Relaxed structures: La2ScAlO6

In La2ScAlO6, every Al atom was replaced by Ti, Ga or Y. Each began in the structure of La2ScAlO6, and the atoms and the lattice relaxed within its symmetry.

La2ScYO6 (P4/mmm), unstable to distortion according to a learned potential, relaxed in PBE (VASP):
{"group": "P4/mmm", "cell": {"a": 4.21, "c": 8.369}, "sites": [["La", "2h", 0.5, 0.5, 0.2408], ["O", "2e", 0, 0.5, 0.5], ["O", "2f", 0, 0.5, 0], ["O", "2g", 0, 0, 0.2398], ["Sc", "1a", 0, 0, 0], ["Y", "1b", 0, 0, 0.5]]}

La2ScTiO6 (P4/mmm), held on the lattice of La2ScAlO6, spin-polarized, relaxed in PBE (VASP):
{"group": "P4/mmm", "cell": {"a": 3.974, "c": 7.807}, "sites": [["La", "2h", 0.5, 0.5, 0.2512], ["O", "2e", 0, 0.5, 0.5], ["O", "2f", 0, 0.5, 0], ["O", "2g", 0, 0, 0.2569], ["Sc", "1a", 0, 0, 0], ["Ti", "1b", 0, 0, 0.5]]}
